Crystal record: Sc5GeS5 (C2/m)

This crystal was built from Sc5GeSe5 (C2/m) by replacing Se by S.

How was it computed?
The DFT code relaxed the cell in r2SCAN, with the DFT code's soft PAW datasets, plane waves to 500 eV, Gaussian smearing of 0.1 eV. A copy was also relaxed with the hybrid HSE06 and PBEsol.

Computing times, on virtual CPUs of a shared AMD EPYC server
Method | k-points | One run
r2SCAN | 7×7×5 | 2.1 min on 1 CPU
PBEsol | 7×7×5 | 62 s on 1 CPU
r2SCAN+SOC | 7×7×5 | 84 s on 8 CPUs
HSE06 | 7×7×5 | 1.7 min on 8 CPUs
HSE12s | 7×7×5 | 77 s on 8 CPUs
One run is the wall time to compute the 11-atom cell from scratch, at fixed geometry with those k-points, plus any analysis of its bands, orbitals and charges, which differs between methods.

The formation energy's elemental references include the S8 molecule. HSE06 tends to make a metal's bands too wide and its moments too large, so a GGA is often nearer to measurement. The density of states is a broadened average over interpolated bands, and can be 20% or more from the value at the Fermi level itself.

What does the calculation predict?
Property | r2SCAN | HSE06 | PBEsol
Formation energy (eV/atom) | −2.012 | −1.942 | −1.831
Volume per atom (Å³) | 19.85 | 19.73 | 19.08
Bulk modulus (GPa) | 83 | n/a | 84
Density of states within 0.4 eV of E_F (states/eV per atom) | 0.22 | 0.18 | 0.21
Shear modulus (GPa) | 59 | n/a | 57
Debye temperature from elasticity (K) | 499 | n/a | 491

It has no band gap in r2SCAN, and the states at the Fermi level are mainly Sc d. It has none in HSE06 or HSE12s either.

What is known of its stability?
At 0 K, PBEsol finds no imaginary vibration at the zone centre.

Where are the atoms?
{"space_group": "C2/m (No. 12)", "abc_angstrom": [11.771, 5.259, 7.435], "angles": [90, 108.39, 90], "sites": [["Sc", "2a", 0, 0, 0], ["Sc", "4i", 0.3344, 0, 0.662], ["Sc", "4i", 0.3385, 0, 0.1761], ["Ge", "2b", 0, 0.5, 0], ["S", "2d", 0, 0.5, 0.5], ["S", "4i", 0.1701, 0, 0.333], ["S", "4i", 0.8281, 0, 0.1592]]}